Relaxed structures: Nb3V3Pt2

Films of Nb3V3Pt2 with (10-10) faces were cut to different thicknesses. Each has the bulk's composition, and bare surfaces. Indices refer to the conventional cell of the ordered crystal (R32). On the cubic axes of the simpler crystal in which V and Nb aren't told apart, (10-10) is of the type {211}. The in-plane lattice was held at the bulk's, and all atoms relaxed.

Nb3V3Pt2 (R32), relaxed in PBEsol:
{"group": "R32", "cell": {"a": 7.0, "c": 8.609}, "sites": [["Nb", "9d", 0, 0.2528, 0], ["Pt", "6c", 0, 0, 0.2542], ["V", "9e", 0, 0.7553, 0.5]]}

The (10-10) surface of Nb3V3Pt2 (R32), 4.0 Å film, relaxed in r2SCAN:
16
Lattice="7.0489 0 0 0 8.6709 0 0 0 16.0948" pbc="T T F"
Nb 1.392 0.29 6.514
V 5.084 3.419 6.948
Pt 3.914 0.883 7.026
Nb 2.058 2.937 7.027
Nb 0.746 6.044 7.198
V 5.132 7.29 7.264
Pt 3.491 5.203 7.601
V 6.377 1.063 7.779
V 2.853 7.608 8.316
Pt 7.016 3.468 8.493
V 1.608 1.381 8.831
Nb 4.27 2.627 8.896
V 1.56 5.252 9.146
Nb 5.583 5.734 9.068
Pt 0.39 7.788 9.069
Nb 4.916 8.381 9.581

The (10-10) surface of Nb3V3Pt2 (R32), 4.0 Å film, relaxed in PBEsol:
16
Lattice="7.0004 0 0 0 8.6097 0 0 0 16.0948" pbc="T T F"
Nb 1.299 0.221 6.567
Pt 3.836 0.905 7.032
V 5.112 3.316 6.969
Nb 2.022 2.915 7.121
Nb 0.754 5.96 7.148
V 5.178 7.314 7.233
Pt 3.5 5.151 7.489
V 6.3 1.112 7.85
V 2.8 7.498 8.244
Pt 0 3.459 8.606
V 1.678 1.296 8.862
Nb 4.254 2.649 8.946
Nb 5.522 5.694 8.973
V 1.611 5.294 9.125
Pt 0.336 7.704 9.063
Nb 4.799 8.388 9.528

The (10-10) surface of Nb3V3Pt2 (R32), 6.1 Å film, relaxed in r2SCAN:
24
Lattice="7.0489 0 0 0 8.6709 0 0 0 18.1157" pbc="T T F"
Nb 1.019 8.649 6.637
V 6.021 4.226 6.784
Nb 1.763 2.967 7.035
Pt 3.54 5.209 7.148
V 5.164 7.41 7.134
Pt 3.526 0.701 7.2
Nb 0.833 5.806 7.511
V 6.305 1.356 7.587
Nb 4.459 2.893 8.421
V 2.581 7.234 8.606
V 1.703 1.445 9.058
Pt 0.032 3.555 9.064
Nb 5.349 5.781 9.058
Pt 0.032 8.006 9.052
V 2.581 4.327 9.51
Nb 4.459 8.668 9.695
V 6.305 1.535 10.529
Nb 0.833 5.755 10.605
Pt 3.526 2.189 10.916
V 5.164 4.152 10.981
Pt 3.54 6.352 10.967
Nb 1.763 8.595 11.08
V 6.021 7.336 11.332
Nb 1.019 2.912 11.479

The (10-10) surface of Nb3V3Pt2 (R32), 6.1 Å film, relaxed in PBEsol:
24
Lattice="7.0004 0 0 0 8.6097 0 0 0 18.1157" pbc="T T F"
Nb 1.025 8.586 6.673
V 5.974 4.207 6.79
Nb 1.766 2.945 7.049
Pt 3.523 0.7 7.198
Pt 3.499 5.165 7.159
V 5.16 7.356 7.156
Nb 0.806 5.755 7.522
V 6.253 1.363 7.609
Nb 4.415 2.878 8.44
V 2.556 7.183 8.581
V 1.695 1.435 9.058
Pt 0.028 3.533 9.052
Nb 5.298 5.74 9.058
Pt 0.028 7.946 9.064
V 2.556 4.297 9.534
Nb 4.415 8.601 9.675
V 6.253 1.507 10.507
Nb 0.806 5.724 10.594
Pt 3.523 2.17 10.917
V 5.16 4.124 10.96
Pt 3.499 6.314 10.957
Nb 1.766 8.534 11.067
V 5.974 7.272 11.325
Nb 1.025 2.894 11.443

The (10-10) surface of Nb3V3Pt2 (R32), 8.1 Å film, relaxed in r2SCAN:
32
Lattice="7.0489 0 0 0 8.6709 0 0 0 20.1367" pbc="T T F"
Nb 0.927 8.636 6.673
V 6.12 4.198 6.79
Nb 1.727 2.991 7.03
V 5.226 7.429 7.083
Pt 3.493 0.729 7.165
Pt 3.548 5.186 7.153
Nb 0.802 5.793 7.467
V 6.295 1.381 7.573
Nb 4.45 2.885 8.426
V 2.604 7.201 8.51
V 1.707 1.534 9.092
Pt 0.025 3.551 9.146
Nb 5.331 5.839 9.056
Pt 0.02 8.03 9.12
V 2.639 4.279 9.55
Nb 4.429 8.665 9.592
Nb 0.904 5.787 10.545
V 6.163 1.502 10.586
Pt 3.55 2.229 10.991
V 5.231 4.247 11.045
Pt 3.544 6.422 11.016
Nb 1.807 8.612 11.081
V 6.129 7.251 11.627
Nb 0.925 2.896 11.711
V 2.771 4.399 12.563
Nb 4.326 8.659 12.67
Pt 0.023 0.595 12.984
Pt 7.018 5.052 12.972
Nb 5.252 2.79 13.107
V 1.702 7.022 13.054
V 2.596 1.583 13.347
Nb 4.451 5.815 13.464

The (10-10) surface of Nb3V3Pt2 (R32), 8.1 Å film, relaxed in PBEsol:
32
Lattice="7.0004 0 0 0 8.6097 0 0 0 20.1367" pbc="T T F"
Nb 0.942 8.568 6.702
V 6.068 4.154 6.817
Nb 1.714 2.963 7.045
V 5.221 7.385 7.112
Pt 3.489 0.727 7.176
Pt 3.499 5.147 7.162
Nb 0.789 5.753 7.487
V 6.241 1.383 7.595
Nb 4.411 2.872 8.448
V 2.592 7.161 8.516
V 1.692 1.506 9.104
Pt 0.031 3.525 9.145
Nb 5.293 5.787 9.052
Pt 0.014 7.971 9.128
V 2.615 4.257 9.556
Nb 4.393 8.601 9.599
Nb 0.893 5.749 10.538
V 6.115 1.483 10.581
Pt 3.531 2.215 10.992
V 5.192 4.234 11.032
Pt 3.514 6.379 11.009
Nb 1.793 8.563 11.085
V 6.092 7.189 11.621
Nb 0.91 2.868 11.689
V 2.741 4.357 12.542
Nb 4.289 8.596 12.65
Pt 6.999 0.593 12.974
Pt 6.989 5.012 12.961
V 1.721 6.965 13.025
Nb 5.214 2.777 13.092
V 2.568 1.586 13.32
Nb 4.442 5.782 13.434

The (10-10) surface of Nb3V3Pt2 (R32), 10.1 Å film, relaxed in r2SCAN:
40
Lattice="7.0489 0 0 0 8.6709 0 0 0 22.1576" pbc="T T F"
Nb 0.947 8.606 6.655
V 6.043 4.215 6.783
Nb 1.735 2.959 7.027
V 5.264 7.379 7.08
Pt 3.522 0.723 7.159
Pt 3.527 5.169 7.151
Nb 0.791 5.802 7.44
V 6.285 1.371 7.553
Nb 4.446 2.876 8.477
V 2.608 7.194 8.519
V 1.722 1.528 9.025
Nb 5.316 5.843 9.045
Pt 0.037 3.557 9.1
Pt 0.008 8.019 9.11
V 2.642 4.302 9.556
Nb 4.421 8.653 9.575
V 6.182 1.474 10.524
Nb 0.912 5.775 10.531
Nb 1.768 0 11.079
Pt 3.536 2.233 11.064
V 5.229 4.335 11.079
Pt 3.536 6.438 11.094
Nb 0.912 2.896 11.627
V 6.182 7.197 11.634
Nb 4.421 0.018 12.583
V 2.642 4.369 12.602
Pt 0.008 0.652 13.048
Nb 5.316 2.828 13.112
Pt 0.037 5.114 13.058
V 1.722 7.143 13.133
V 2.608 1.476 13.639
Nb 4.446 5.795 13.681
V 6.285 7.3 14.604
Nb 0.791 2.869 14.718
Pt 3.527 3.502 15.007
Pt 3.522 7.948 14.999
V 5.264 1.292 15.078
Nb 1.735 5.712 15.131
V 6.043 4.456 15.375
Nb 0.947 0.065 15.503

The (10-10) surface of Nb3V3Pt2 (R32), 10.1 Å film, relaxed in PBEsol:
40
Lattice="7.0004 0 0 0 8.6097 0 0 0 22.1576" pbc="T T F"
Nb 0.961 8.546 6.698
V 5.994 4.178 6.823
Nb 1.733 2.935 7.053
V 5.254 7.336 7.111
Pt 3.517 0.722 7.174
Pt 3.485 5.129 7.174
Nb 0.775 5.759 7.469
V 6.231 1.375 7.581
Nb 4.407 2.859 8.506
V 2.592 7.152 8.53
V 1.71 1.502 9.047
Pt 0.041 3.531 9.108
Nb 5.276 5.793 9.055
Pt 0.004 7.96 9.122
V 2.616 4.278 9.571
Nb 4.388 8.59 9.583
V 6.138 1.465 10.526
Nb 0.899 5.736 10.533
Nb 1.761 0 11.079
Pt 3.508 2.214 11.068
V 5.187 4.305 11.079
Pt 3.508 6.396 11.09
Nb 0.899 2.874 11.625
V 6.138 7.145 11.632
Nb 4.388 0.02 12.575
V 2.616 4.332 12.586
Pt 0.004 0.649 13.035
Pt 0.041 5.078 13.049
Nb 5.276 2.817 13.102
V 1.71 7.108 13.11
V 2.592 1.458 13.627
Nb 4.407 5.75 13.651
V 6.231 7.235 14.576
Nb 0.775 2.851 14.689
V 5.254 1.274 15.047
Pt 3.485 3.48 14.983
Pt 3.517 7.887 14.984
Nb 1.733 5.674 15.105
V 5.994 4.432 15.334
Nb 0.961 0.064 15.46
